Monoclinic ZrSiN2O from first principles

ZrSiN2O was derived from GeSiN2O (Cm; itself made from Si2N2O by substitution) by replacing Ge by Zr.

How was it computed?
We optimised the atoms and lattice with plane-wave PBE in GPAW, keeping the symmetry. We then ran the hybrid HSE06 (VASP) and mBJ (VASP) on the result. For comparison we relaxed it with the machine-learned potential MACE-MPA-0.

Computing times, on virtual CPUs of a shared server
Method | k-points | One run
PBE (GPAW) | 5×5×5 | 8 min on 2 CPUs
mBJ (VASP) | 5×5×5 | not given
HSE06 (VASP) | 3×3×3 | not given
MACE-MPA-0 | n/a | under 1 s on 1 CPU
One run is the wall time to compute the 10-atom cell from scratch, at fixed geometry with those k-points, plus any analysis of its bands, orbitals and charges, which differs between methods.

Where are the atoms?
The crystal is monoclinic, Cm (No. 8), with a = 5.546 Å, b = 9.906 Å, c = 5.392 Å, β = 99.7°. Its sites are N 4b (0.032, 0.252, 0.617), 4b (0.370, 0.309, 0.087); O 2a (0.340, 0, 0.241), 2a (0.808, 0, 0.695); Si 4b (0.308, 0.334, 0.770); Zr 4b (0.215, 0.176, 0.301). Zr has 4 N at 2.04 to 2.34 and 1 O at 1.92 Å; Si has 3 N at 1.70 to 1.81 and 1 O at 1.70 Å.

What does the calculation predict?
Property | Method and value
Band gap (eV) | PBE gives 2.81, HSE06 gives 4.13, mBJ gives 3.83
Formation energy (eV/atom) | PBE gives −1.682, MACE-MPA-0 gives −1.723
Volume per atom (Å³) | PBE gives 14.60, MACE-MPA-0 gives 14.79
Bulk modulus (GPa) | MACE-MPA-0 gives 87
Harmonic-mean electron mass (m_e) | PBE gives 1.278, mBJ gives 1.868
Harmonic-mean hole mass (m_e) | PBE gives 1.42

In PBE the gap is direct; the valence edge is mainly N p; the conduction edge is mainly Zr d.

What is known of its stability?
At 0 K, MACE-MPA-0 finds no imaginary vibration in a supercell of 80 atoms.